Tetragonal Pb2Si from first principles

Pb2Si was derived from Ge2C (I-4m2; itself made from Ge by substitution) by replacing Ge by Pb, then replacing C by Si.

Method
Structure relaxed by r2SCAN in a DFT program. Relaxed separately: the hybrid HSE06, PBEsol and the machine-learned potential PET-OMat-S.

Computing times, on virtual CPUs of a shared AMD EPYC server
Method | k-points | One run
r2SCAN | 9×9×9 | 91 s on 1 CPU
PBEsol | 9×9×9 | 62 s on 1 CPU
HSE06 | 7×7×7 | 61 s on 8 CPUs
PET-OMat-S | n/a | under 1 s on 1 CPU
One run is the wall time to compute the 6-atom cell from scratch, at fixed geometry with those k-points, plus any analysis of its bands, orbitals and charges, which differs between methods.

The cell's proportions changed by 35% as it relaxed. HSE06 tends to make a metal's bands too wide and its moments too large, so a GGA is often nearer to measurement. The density of states is a broadened average over interpolated bands, and can be 20% or more from the value at the Fermi level itself.

Structure
The crystal is tetragonal (I-4m2). Its primitive cell in extended XYZ format, in Å:
6
Lattice="0 -4.5164 0 -4.5164 0 0 2.2582 -2.2582 -9.9255" pbc="T T T"
Si -2.258 -4.516 -1.532
Si -2.258 -4.516 -8.393
Pb -2.258 -2.258 -6.88
Pb 0 -2.258 -4.963
Pb 0 -4.516 -3.046
Pb -2.258 -2.258 0

Properties
Formation energy (eV/atom): r2SCAN gives 0.360, HSE06 gives 0.414, PBEsol gives 0.438, PET-OMat-S gives 0.411
Volume per atom (Å³): r2SCAN gives 33.74, HSE06 gives 33.47, PBEsol gives 33.29, PET-OMat-S gives 34.95
Bulk modulus (GPa): HSE06 gives 40, PBEsol gives 39, PET-OMat-S gives 36
Density of states at E_F (states/eV per atom): r2SCAN gives 0.22, HSE06 gives 0.18, PBEsol gives 0.26
Shear modulus (GPa): PBEsol gives 13, PET-OMat-S gives 11
Debye temperature from elasticity (K): PBEsol gives 137, PET-OMat-S gives 126

It has no band gap in r2SCAN, and the states at the Fermi level are mainly Pb p. It has none in HSE06 either.

Stability
At 0 K, r2SCAN finds no imaginary vibration at the zone centre. In r2SCAN it is unstable against its elements.